Relaxed structures: Hf4AuZnN2

In Hf4AuZnN2, every Au atom was replaced by Cu or Ag. Each began in the structure of Hf4AuZnN2, and the atoms and the lattice relaxed within its symmetry.

Hf4AuZnN2 (P-6m2), relaxed in MS-PBEl (VASP):
{"group": "P-6m2", "cell": {"a": 3.223, "c": 13.836}, "sites": [["Au", "1e", "2/3", "1/3", 0], ["Hf", "2g", 0, 0, 0.1609], ["Hf", "2i", "2/3", "1/3", 0.3396], ["N", "2h", "1/3", "2/3", 0.2503], ["Zn", "1b", 0, 0, 0.5]]}

Hf4AuZnN2 (P-6m2), relaxed in HSE06 (our DFT code):
{"group": "P-6m2", "cell": {"a": 3.234, "c": 13.979}, "sites": [["Au", "1e", "2/3", "1/3", 0], ["Hf", "2g", 0, 0, 0.1615], ["Hf", "2i", "2/3", "1/3", 0.3381], ["N", "2h", "1/3", "2/3", 0.2499], ["Zn", "1b", 0, 0, 0.5]]}

Hf4AuZnN2 (P-6m2), relaxed in HISS+SOC (our DFT code):
{"group": "P-6m2", "cell": {"a": 3.224, "c": 13.921}, "sites": [["Au", "1e", "2/3", "1/3", 0], ["Hf", "2g", 0, 0, 0.1609], ["Hf", "2i", "2/3", "1/3", 0.3382], ["N", "2h", "1/3", "2/3", 0.2495], ["Zn", "1b", 0, 0, 0.5]]}

Hf4CuZnN2 (P-6m2), relaxed in PBEsol (our DFT code):
{"group": "P-6m2", "cell": {"a": 3.188, "c": 13.579}, "sites": [["Cu", "1e", "2/3", "1/3", 0], ["Hf", "2g", 0, 0, 0.1528], ["Hf", "2i", "2/3", "1/3", 0.3368], ["N", "2h", "1/3", "2/3", 0.2457], ["Zn", "1b", 0, 0, 0.5]]}

Hf4CuZnN2 (P-6m2), relaxed in MS-PBEl (VASP):
{"group": "P-6m2", "cell": {"a": 3.198, "c": 13.646}, "sites": [["Cu", "1e", "2/3", "1/3", 0], ["Hf", "2g", 0, 0, 0.1528], ["Hf", "2i", "2/3", "1/3", 0.3364], ["N", "2h", "1/3", "2/3", 0.2455], ["Zn", "1b", 0, 0, 0.5]]}

Hf4CuZnN2 (P-6m2), relaxed in HSE06 (our DFT code):
{"group": "P-6m2", "cell": {"a": 3.211, "c": 13.859}, "sites": [["Cu", "1e", "2/3", "1/3", 0], ["Hf", "2g", 0, 0, 0.1559], ["Hf", "2i", "2/3", "1/3", 0.3358], ["N", "2h", "1/3", "2/3", 0.2467], ["Zn", "1b", 0, 0, 0.5]]}

Hf4CuZnN2 (P-6m2), relaxed in HISS+SOC (our DFT code):
{"group": "P-6m2", "cell": {"a": 3.201, "c": 13.824}, "sites": [["Cu", "1e", "2/3", "1/3", 0], ["Hf", "2g", 0, 0, 0.156], ["Hf", "2i", "2/3", "1/3", 0.3363], ["N", "2h", "1/3", "2/3", 0.247], ["Zn", "1b", 0, 0, 0.5]]}

Hf4AgZnN2 (P-6m2), relaxed in PBEsol (our DFT code):
{"group": "P-6m2", "cell": {"a": 3.195, "c": 14.013}, "sites": [["Ag", "1e", "2/3", "1/3", 0], ["Hf", "2g", 0, 0, 0.1661], ["Hf", "2i", "2/3", "1/3", 0.3421], ["N", "2h", "1/3", "2/3", 0.2544], ["Zn", "1b", 0, 0, 0.5]]}

Hf4AgZnN2 (P-6m2), relaxed in MS-PBEl (VASP):
{"group": "P-6m2", "cell": {"a": 3.208, "c": 14.088}, "sites": [["Ag", "1e", "2/3", "1/3", 0], ["Hf", "2g", 0, 0, 0.1662], ["Hf", "2i", "2/3", "1/3", 0.3417], ["N", "2h", "1/3", "2/3", 0.2542], ["Zn", "1b", 0, 0, 0.5]]}

Hf4AgZnN2 (P-6m2), relaxed in HSE06 (our DFT code):
{"group": "P-6m2", "cell": {"a": 3.221, "c": 14.238}, "sites": [["Ag", "1e", "2/3", "1/3", 0], ["Hf", "2g", 0, 0, 0.1677], ["Hf", "2i", "2/3", "1/3", 0.3407], ["N", "2h", "1/3", "2/3", 0.2546], ["Zn", "1b", 0, 0, 0.5]]}

Hf4AgZnN2 (P-6m2), relaxed in HISS+SOC (our DFT code):
{"group": "P-6m2", "cell": {"a": 3.211, "c": 14.208}, "sites": [["Ag", "1e", "2/3", "1/3", 0], ["Hf", "2g", 0, 0, 0.1679], ["Hf", "2i", "2/3", "1/3", 0.3412], ["N", "2h", "1/3", "2/3", 0.2551], ["Zn", "1b", 0, 0, 0.5]]}

Hf4CuZnN2 (P-6m2), held on the lattice of Hf4AuZnN2, relaxed in r2SCAN (our DFT code):
{"group": "P-6m2", "cell": {"a": 3.233, "c": 13.868}, "sites": [["Cu", "1e", "2/3", "1/3", 0], ["Hf", "2g", 0, 0, 0.1537], ["Hf", "2i", "2/3", "1/3", 0.3359], ["N", "2h", "1/3", "2/3", 0.2457], ["Zn", "1b", 0, 0, 0.5]]}

Hf4CuZnN2 (P-6m2), held on the lattice of Hf4AuZnN2, relaxed in PBEsol (our DFT code):
{"group": "P-6m2", "cell": {"a": 3.21, "c": 13.806}, "sites": [["Cu", "1e", "2/3", "1/3", 0], ["Hf", "2g", 0, 0, 0.1539], ["Hf", "2i", "2/3", "1/3", 0.3354], ["N", "2h", "1/3", "2/3", 0.2455], ["Zn", "1b", 0, 0, 0.5]]}

Hf4CuZnN2 (P-6m2), held on the lattice of Hf4AuZnN2, relaxed in MS-PBEl (VASP):
{"group": "P-6m2", "cell": {"a": 3.222, "c": 13.836}, "sites": [["Cu", "1e", "2/3", "1/3", 0], ["Hf", "2g", 0, 0, 0.1538], ["Hf", "2i", "2/3", "1/3", 0.3352], ["N", "2h", "1/3", "2/3", 0.2453], ["Zn", "1b", 0, 0, 0.5]]}

Hf4CuZnN2 (P-6m2), held on the lattice of Hf4AuZnN2, relaxed in HSE06 (our DFT code):
{"group": "P-6m2", "cell": {"a": 3.234, "c": 13.979}, "sites": [["Cu", "1e", "2/3", "1/3", 0], ["Hf", "2g", 0, 0, 0.1567], ["Hf", "2i", "2/3", "1/3", 0.3349], ["N", "2h", "1/3", "2/3", 0.2467], ["Zn", "1b", 0, 0, 0.5]]}

Hf4CuZnN2 (P-6m2), held on the lattice of Hf4AuZnN2, relaxed in HISS+SOC (our DFT code):
{"group": "P-6m2", "cell": {"a": 3.224, "c": 13.919}, "sites": [["Cu", "1e", "2/3", "1/3", 0], ["Hf", "2g", 0, 0, 0.1567], ["Hf", "2i", "2/3", "1/3", 0.3356], ["N", "2h", "1/3", "2/3", 0.2471], ["Zn", "1b", 0, 0, 0.5]]}
